Relaxed structures: HfPtS2Se2

In HfPtS2Se2, one Se atom in 8 (next to 2 Hf and 1 Pt) was replaced by P, Br or Sb. All runs used one cell of 24 atoms, in which the atoms and the lattice relaxed.

P substituting for Se (next to 2 Hf and 1 Pt) in HfPtS2Se2 (Pm), 1 in 8, relaxed in r2SCAN+D3(BJ) (VASP):
24
Lattice="0 -5.9016 6.0942 0 5.9747 5.9914 -7.2212 -5.9381 0.0514" pbc="T T T"
S -1.794 -1.228 0.877
P 0 1.379 1.925
Se -3.643 -4.474 2.002
Hf -1.768 -0.135 3.201
Hf -5.453 -6.073 3.252
S -3.602 -1.591 4.06
S 0 -1.623 4.09
Se -1.799 1.61 5.115
Se -5.422 -4.328 5.167
Se -1.801 -4.323 5.164
Pt -3.615 0.058 5.95
Pt -3.606 -5.88 6.001
Pt 0 0.051 5.962
S -5.427 -1.192 6.92
S -1.815 -1.207 6.926
S -5.407 -7.145 6.977
Se -3.578 -4.437 8.045
Se 0 1.502 8.003
Hf -1.799 -0.117 9.249
Hf -5.423 -6.055 9.3
S 0 -1.602 10.015
S -3.619 -1.555 10.103
Se -5.42 -4.286 11.207
Pt 0 0.122 12.021

P substituting for Se (next to 2 Hf and 1 Pt) in HfPtS2Se2 (Pm), 1 in 8, relaxed in PBE+D3(BJ) (VASP):
24
Lattice="0 -5.7125 6.042 0 5.7664 5.9238 -7.2181 -5.7394 0.0591" pbc="T T T"
S -1.785 -1.206 0.871
P 0 1.343 1.917
Se -3.631 -4.275 2.005
Hf -1.773 -0.13 3.218
Hf -5.445 -5.869 3.277
S 0 -1.672 4.022
S -3.601 -1.644 3.989
Se -5.421 -4.097 5.138
Se -1.801 -4.095 5.13
Se -1.797 1.643 5.079
Pt -3.606 -5.696 5.922
Pt -3.612 0.043 5.863
Pt 0 0.035 5.879
S -5.405 -6.95 6.921
S -5.434 -1.179 6.854
S -1.813 -1.21 6.862
Se 0 1.496 7.937
Se -3.587 -4.248 7.988
Hf -1.799 -0.123 9.196
Hf -5.419 -5.862 9.255
S 0 -1.681 9.857
S -3.617 -1.617 9.972
Se -5.417 -4.068 11.113
Pt 0 0.084 11.837

Br substituting for Se (next to 2 Hf and 1 Pt) in HfPtS2Se2 (Pm), 1 in 8, spin-polarized, relaxed in r2SCAN+D3(BJ) (VASP):
24
Lattice="0 -5.8558 5.9897 0 6.1209 6.0672 -7.3061 -5.9883 -0.0387" pbc="T T T"
S -1.786 -1.213 0.881
Se -3.64 -4.51 1.91
Br 0 1.682 2.124
Hf -5.416 -6.083 3.144
Hf -1.89 -0.095 3.182
S 0 -1.467 4.028
S -3.65 -1.527 4.076
Se -1.806 -4.316 5.042
Se -5.46 -4.328 5.063
Se -1.846 1.661 5.101
Pt -3.645 -5.842 5.911
Pt -3.661 0.146 5.95
Pt 0 0.15 5.946
S -5.475 -7.081 6.876
S -5.52 -1.08 6.909
S -1.831 -1.092 6.915
Se -3.666 -4.377 7.939
Se 0 1.613 7.98
Hf -5.518 -5.959 9.2
Hf -1.788 0.03 9.238
S 0 -1.529 9.958
S -3.656 -1.394 10.105
Se -5.5 -4.184 11.07
Pt 0 0.214 11.814

Br substituting for Se (next to 2 Hf and 1 Pt) in HfPtS2Se2 (Pm), 1 in 8, spin-polarized, relaxed in PBE+D3(BJ) (VASP):
24
Lattice="0 -5.7046 5.9177 0 5.9827 6.0136 -7.2968 -5.8436 -0.048" pbc="T T T"
S -1.789 -1.208 0.879
Se -3.638 -4.356 1.885
Br 0 1.681 2.091
Hf -5.416 -5.926 3.147
Hf -1.88 -0.082 3.195
S -3.645 -1.566 4.014
S 0 -1.518 3.953
Se -5.452 -4.133 5.011
Se -1.8 -4.132 4.987
Se -1.845 1.71 5.059
Pt -3.639 -5.698 5.812
Pt 0 0.146 5.845
Pt -3.658 0.146 5.86
S -5.469 -6.928 6.791
S -5.508 -1.069 6.844
S -1.827 -1.085 6.839
Se -3.659 -4.217 7.85
Se 0 1.625 7.891
Hf -5.506 -5.803 9.121
Hf -1.791 0.04 9.169
S 0 -1.549 9.851
S -3.651 -1.427 9.98
Se -5.497 -3.993 10.952
Pt 0 0.226 11.682

Sb substituting for Se (next to 2 Hf and 1 Pt) in HfPtS2Se2 (Pm), 1 in 8, relaxed in r2SCAN+D3(BJ) (VASP):
24
Lattice="0 -5.9299 6.0827 0 6.072 6.0421 -7.2349 -6.0009 0.0203" pbc="T T T"
S -1.75 -1.191 0.908
Sb 0 1.838 1.902
Se -3.669 -4.546 1.985
Hf -5.397 -6.183 3.288
Hf -1.838 -0.182 3.268
S -3.655 -1.597 4.112
S 0 -1.604 4.092
Se -1.807 -4.36 5.107
Se -1.803 1.605 5.132
Se -5.432 -4.396 5.152
Pt -3.6 -5.913 6.004
Pt -3.634 0.088 5.983
Pt 0 0.053 5.987
S -1.836 -1.19 6.949
S -5.399 -7.191 6.969
S -5.485 -1.12 6.97
Se -3.566 -4.475 8.047
Se 0 1.529 8.015
Hf -5.458 -6.083 9.29
Hf -1.777 -0.082 9.27
S 0 -1.612 9.983
S -3.58 -1.526 10.175
Se -5.427 -4.289 11.17
Pt 0 0.194 11.984

Sb substituting for Se (next to 2 Hf and 1 Pt) in HfPtS2Se2 (Pm), 1 in 8, relaxed in PBE+D3(BJ) (VASP):
24
Lattice="0 -5.7024 5.9837 0 5.9061 6.0091 -7.2283 -5.8043 -0.0127" pbc="T T T"
S -1.752 -1.188 0.907
Se -3.648 -4.327 1.927
Hf -5.386 -5.949 3.245
Hf -1.843 -0.145 3.258
S -3.645 -1.614 4.046
S 0 -1.613 3.997
Se -1.798 -4.106 5.033
Se -5.427 -4.139 5.074
Se -1.801 1.665 5.087
Pt -3.599 -5.702 5.88
Pt -3.63 0.102 5.893
Pt 0 0.067 5.891
S -5.41 -6.976 6.872
S -1.818 -1.172 6.885
S -5.476 -1.087 6.904
Se -3.58 -4.226 7.923
Sb 0 -3.821 7.874
Se 0 1.574 7.924
Hf -5.45 -5.828 9.194
Hf -1.778 -0.024 9.207
S 0 -1.606 9.861
S -3.583 -1.512 10.043
Se -5.431 -4.004 11.029
Pt 0 0.233 11.825
